Relaxed structures: ScInN2

Films of ScInN2 with (010) faces were cut to different thicknesses. Each has the bulk's composition, and bare surfaces. Indices refer to the conventional cell of the ordered crystal (C2/m). On the cubic axes of the simpler crystal in which Sc and In aren't told apart, (010) is of the type {110}. The in-plane lattice was held at the bulk's, and all atoms relaxed.

The (010) surface of ScInN2 (C2/m), 4.9 Å film, relaxed in PBE (VASP):
24
Lattice="5.6393 0 0 -1.7391 10.6814 0 0 0 16.2702" pbc="T T F"
In 4.751 1.316 6.433
In -0.851 9.365 6.433
N 0.975 2.665 6.536
N -0.87 5.341 6.537
N 2.925 8.016 6.536
Sc 2.975 4.054 6.636
Sc 0.926 6.628 6.636
N 2.82 0 6.678
N 0 0 8.135
Sc 1.828 1.342 8.135
N 3.563 2.79 8.135
In 0.064 3.973 8.135
N 1.95 5.341 8.135
In 3.836 6.708 8.135
N 0.337 7.892 8.135
Sc 2.072 9.34 8.135
N 2.82 0 9.592
Sc 2.975 4.054 9.635
Sc 0.926 6.628 9.635
N 0.975 2.665 9.734
N -0.87 5.341 9.733
N 2.925 8.016 9.734
In 4.751 1.316 9.837
In -0.851 9.365 9.837

The (010) surface of ScInN2 (C2/m), 6.5 Å film, relaxed in PBE (VASP):
32
Lattice="5.6393 0 0 -1.7391 10.6814 0 0 0 17.9053" pbc="T T F"
N -0.87 5.341 6.438
In 4.701 1.312 6.595
N 0.963 2.57 6.557
Sc 2.957 4.044 6.633
Sc 0.944 6.638 6.633
N 2.937 8.112 6.557
In -0.801 9.37 6.595
N 2.82 0 6.728
In 0.057 4.004 7.935
N 1.95 5.341 7.931
In 3.844 6.677 7.935
Sc 1.837 1.356 8.03
N 3.653 2.727 8.026
N 0.247 7.954 8.026
Sc 2.063 9.326 8.03
N 0 0 8.208
N -0.87 5.341 9.697
N 1.116 2.614 9.88
Sc 2.932 3.985 9.875
Sc 0.968 6.696 9.875
N 2.784 8.068 9.88
N 2.82 0 9.974
In 4.713 1.337 9.971
In -0.813 9.345 9.971
N 1.95 5.341 11.177
Sc 1.813 1.297 11.272
N 3.807 2.771 11.349
In 0.069 4.029 11.31
In 3.832 6.652 11.31
N 0.093 7.91 11.349
Sc 2.087 9.384 11.272
N 0 0 11.468

The (010) surface of ScInN2 (C2/m), 8.2 Å film, relaxed in PBE (VASP):
40
Lattice="5.6393 0 0 -1.7391 10.6814 0 0 0 19.5404" pbc="T T F"
In 4.733 1.335 6.472
N -0.87 5.341 6.518
In -0.833 9.346 6.472
N 0.989 2.633 6.555
N 2.912 8.048 6.555
N 2.82 0 6.666
Sc 2.945 4.038 6.676
Sc 0.955 6.644 6.676
In 0.054 3.995 8.046
In 3.846 6.687 8.046
N 0 0 8.113
Sc 1.838 1.316 8.064
N 3.622 2.737 8.102
N 1.95 5.341 8.082
N 0.279 7.945 8.102
Sc 2.063 9.365 8.064
N 2.82 0 9.77
In 4.68 1.347 9.77
N 0.974 2.664 9.77
Sc 2.858 3.991 9.77
N -0.87 5.341 9.77
Sc 1.042 6.691 9.77
N 2.926 8.018 9.77
In -0.779 9.335 9.77
N 0 0 11.427
N 3.622 2.737 11.438
N 0.279 7.945 11.438
Sc 1.838 1.316 11.476
In 0.054 3.995 11.494
N 1.95 5.341 11.458
In 3.846 6.687 11.494
Sc 2.063 9.365 11.476
N 2.82 0 12.874
Sc 2.945 4.038 12.864
Sc 0.955 6.644 12.864
N 0.989 2.633 12.986
N -0.87 5.341 13.022
N 2.912 8.048 12.986
In 4.733 1.335 13.069
In -0.833 9.346 13.069
